Orthorhombic Co4ZrTaSi4 from first principles

This crystal was modelled from Co2ZrSi2 (I4/mmm) by replacing 50% of the Zr by Ta in an ordered pattern.

r2SCAN: meta-GGA DFT (our DFT code), gave the structure
HSE06: hybrid DFT (our DFT code), relaxed for itself
PBEsol: plane-wave DFT (our DFT code), relaxed for itself
PET-OMat-S: machine-learned potential, relaxed for itself

Computing times, on virtual CPUs of a shared AMD EPYC server
Method | k-points | One run
r2SCAN (our DFT code) | 6×7×7 | 75 s on 1 CPU
r2SCAN (VASP) | 6×7×7 | not given
PBEsol (our DFT code) | 6×7×7 | 49 s on 1 CPU
SCAN (VASP) | 6×7×7 | not given
TM (VASP) | 6×7×7 | not given
HSE06 (our DFT code) | 6×7×7 | 60 s on 6 CPUs
PET-OMat-S | n/a | under 1 s on 1 CPU
One run is the wall time to compute the 10-atom cell from scratch, at fixed geometry with those k-points, plus any analysis of its bands, orbitals and charges, which differs between methods.

The properties listed below are for a state with no moment on Co. HSE06 tends to make a metal's bands too wide and its moments too large, so a GGA is often nearer to measurement. The density of states is a broadened average over interpolated bands, and can be 20% or more from the value at the Fermi level itself.

Orthorhombic, Cmmm (No. 65), with a = 5.167 Å, b = 9.619 Å, c = 5.168 Å
Si 4i (0, 0.380, 0), 4j (0, 0.121, 1/2)
Co 8m (1/4, 1/4, 0.248)
Ta 2a (0, 0, 0)
Zr 2c (0, 1/2, 1/2)

Property | r2SCAN | HSE06 | PBEsol | PET-OMat-S
Formation energy (eV/atom) | −0.592 | −0.514 | −0.731 | −0.647
Volume per atom (Å³) | 12.84 | 12.69 | 12.75 | 13.15
Bulk modulus (GPa) | n/a | 224 | 216 | 188
Density of states within 0.4 eV of E_F (states/eV per atom) | 0.47 | 0.30 | 0.55 | n/a
Shear modulus (GPa) | n/a | 137 | 119 | 92
Debye temperature from elasticity (K) | n/a | 581 | 545 | 483

It has no band gap in r2SCAN. It has none in HSE06 either.

At 0 K, r2SCAN finds no imaginary vibration at the zone centre, though PET-OMat-S finds a vibration that is very soft or unstable. Its r2SCAN energy of mixing from Co2ZrSi2 and Co2TaSi2 in the I4/mmm structure is +3 meV/atom.